Relaxed structures: PbMn4Se2Te3

In PbMn4Se2Te3, every Pb atom was replaced by Mg, Zn or Sn. Each began in the structure of PbMn4Se2Te3, and the atoms and the lattice relaxed within its symmetry.

MgMn4Se2Te3 (I-4m2), spin-polarized, relaxed in PBEsol (VASP):
{"group": "I-4m2", "cell": {"a": 4.335, "c": 30.255}, "sites": [["Mg", "2b", 0, 0, 0.5], ["Mn", "4e", 0, 0, 0.1096], ["Mn", "4e", 0, 0, 0.3035], ["Se", "4f", 0, 0.5, 0.6531], ["Te", "2c", 0, 0.5, 0.25], ["Te", "4f", 0, 0.5, 0.0569]]}

ZnMn4Se2Te3 (I-4m2), spin-polarized, relaxed in PBEsol (VASP):
{"group": "I-4m2", "cell": {"a": 4.271, "c": 29.961}, "sites": [["Mn", "4e", 0, 0, 0.1054], ["Mn", "4e", 0, 0, 0.3049], ["Se", "4f", 0, 0.5, 0.6502], ["Te", "2c", 0, 0.5, 0.25], ["Te", "4f", 0, 0.5, 0.0511], ["Zn", "2b", 0, 0, 0.5]]}

SnMn4Se2Te3 (I-4m2), spin-polarized, unstable to distortion according to a learned potential, relaxed in PBEsol (VASP):
{"group": "I-4m2", "cell": {"a": 4.316, "c": 31.513}, "sites": [["Mn", "4e", 0, 0, 0.1169], ["Mn", "4e", 0, 0, 0.3014], ["Se", "4f", 0, 0.5, 0.6571], ["Sn", "2b", 0, 0, 0.5], ["Te", "2c", 0, 0.5, 0.25], ["Te", "4f", 0, 0.5, 0.0672]]}
